Computed properties of InGa3Al2As2Sb4 (Cm)

This crystal was derived from Ga2AlAsSb2 (Cm; itself made from GaSb by substitution) by replacing 25% of the Ga by In in an ordered pattern.

The geometry is from PBE (VASP, 450 eV cutoff) under symmetry constraints. Values from the machine-learned potential MACE-MPA-0 follow a separate relaxation.

Computing times, on virtual CPUs of a shared server
Method | k-points | One run
PBE (VASP) | 6×6×3 | 3.4 min on 2 CPUs
MACE-MPA-0 | n/a | under 1 s on 1 CPU
One run is the wall time to compute the 12-atom cell from scratch, at fixed geometry with those k-points, plus any analysis of its bands, orbitals and charges, which differs between methods.

Property | PBE | MACE-MPA-0
Formation energy (eV/atom) | −0.188 | −0.207
Volume per atom (Å³) | 28.90 | 28.72
Bulk modulus (GPa) | n/a | 52

It has no band gap in PBE.

At 0 K, MACE-MPA-0 finds no imaginary vibration in a supercell of 24 atoms.

The crystal is monoclinic, Cm (No. 8), with a = 16.101 Å, b = 4.336 Å, c = 10.325 Å, β = 105.8°. Its sites are Al 2a (0.1064, 0, 0.2323), 2a (0.7194, 0, 0.9452); In 2a (0.3966, 0, 0.2796); Ga 2a (0.0489, 0, 0.6065), 2a (0.7826, 0, 0.5685), 2a (0.4455, 0, 0.8695); As 2a (0.9937, 0, 0.3560), 2a (0.9317, 0, 0.7302); Sb 2a (0.2634, 0, 0.4119), 2a (0.6484, 0, 0.6800), 2a (0.5938, 0, 0.0723), 2a (0.3198, 0, 0.9978). In has 2 As at 2.66 and 2 Sb at 2.83 to 2.84 Å.